Trigonal Fe4B6O15 from first principles

The starting structure is that of Al4B6O15 (R3), with Al replaced by Fe.

Method
VASP relaxed the atoms and the lattice in PBE+U, with PBE PAW potentials (B, O, Fe_pv), a 520 eV cutoff, Gaussian smearing of 0.05 eV, U = 5.3 eV on Fe d and 4×4×4 k-points along the computed cell's own vectors. r2SCAN was run once at that geometry, with no U, from the same starting spins. The spins are collinear and spin–orbit coupling is left out, so no moment has an orbital part. An atom's moment is the part within a sphere round it, so the atoms' moments needn't add up to the cell's. In a test, such moments on V to Ni lay typically 0.2 to 0.4 μB from measured ordered moments. In a test, a search of spin orders like the one below ended with antiparallel spins for three in four known antiferromagnets, and with parallel ones for seven in eight ferromagnets.

Computing times, on virtual CPUs of a shared server
Method | k-points | Work | Runs | Total CPU time
PBE+U (VASP) | 4×4×4 | 1 cell of 25 atoms, relaxed | 6 | 2.4 h
r2SCAN (VASP) | 4×4×4 | 1 cell of 25 atoms, fixed geometry | 1 | 50 min
A total includes any relaxation, mostly from another method's geometry, and further runs for band edges, spin states, other properties or references, whose cells and meshes can differ.

The PBE+U formation energy is against the pure elements, each relaxed by the same method but with no U on Fe. It includes the fitted corrections of Wang et al. (2021) that the Materials Project uses: −0.687 eV for each O and −2.256 eV for each Fe. In a test on known compounds, such values lay typically 0.05 eV per atom from measured enthalpies, and over 0.18 in one case of ten. It doesn't show whether the crystal is stable against other compounds.

Structure
The crystal is trigonal (R3). Its 25-atom cell in JSON:
{"lattice_angstrom": [[6.1043, 3.5243, 2.2308], [-6.1043, 3.5243, 2.2308], [0.0, -7.0486, 2.2308]], "species": ["B", "B", "B", "B", "B", "B", "O", "O", "O", "O", "O", "O", "O", "O", "O", "O", "O", "O", "O", "O", "O", "Fe", "Fe", "Fe", "Fe"], "fractional": [[0.7271, 0.8171, 0.4995], [0.4995, 0.7271, 0.8171], [0.8171, 0.4995, 0.7271], [0.4827, 0.4008, 0.1486], [0.1486, 0.4827, 0.4008], [0.4008, 0.1486, 0.4827], [0.4805, 0.9168, 0.8914], [0.5979, 0.3149, 0.5119], [0.3149, 0.5119, 0.5979], [0.5119, 0.5979, 0.3149], [0.9168, 0.8914, 0.4805], [0.707, 0.7564, 0.9612], [0.7564, 0.9612, 0.707], [0.1818, 0.9964, 0.2692], [0.9964, 0.2692, 0.1818], [0.2692, 0.1818, 0.9964], [0.6611, 0.4191, 0.1222], [0.4191, 0.1222, 0.6611], [0.1222, 0.6611, 0.4191], [0.9612, 0.707, 0.7564], [0.8914, 0.4805, 0.9168], [0.1964, 0.9091, 0.7114], [0.7114, 0.1964, 0.9091], [0.9091, 0.7114, 0.1964], [0.0012, 0.0012, 0.0012]]}

Spin moments in μB, in the same order of atoms:
PBE+U: 0.01 0.01 0.01 0.00 0.00 0.00 0.16 0.01 0.01 0.01 0.16 0.01 0.01 0.00 0.00 0.00 0.16 0.16 0.16 0.01 0.16 4.34 4.34 4.34 −4.32
r2SCAN: 0.01 0.01 0.01 0.00 0.00 0.00 0.20 0.02 0.02 0.02 0.20 0.02 0.02 −0.01 −0.01 −0.01 0.20 0.20 0.20 0.02 0.20 4.18 4.18 4.18 −4.15

Results
Net spin moment of the 25-atom cell: PBE+U gives 10.00 μB, r2SCAN gives 10.00 μB
Formation energy: PBE+U gives −2.361 eV/atom
Volume: PBE+U gives 11.52 Å³ per atom

In PBE+U the state given has antiparallel spins that don't cancel, and a gap at the computed k-points. Its spins started with sizes of 5 μB on Fe. The crystal was first relaxed from a start with parallel spins, and two other patterns of signs were then tried at that geometry. The lower lay 12 meV per atom of Fe below the first state, so it was relaxed in its turn and is the one given. The first had parallel spins, with a net moment of 20.00 μB for this cell. An order that wasn't tried may lie lower. The relaxation kept the symmetry of the atoms and their starting spins. Any distortions of under 0.02 Å were then averaged out.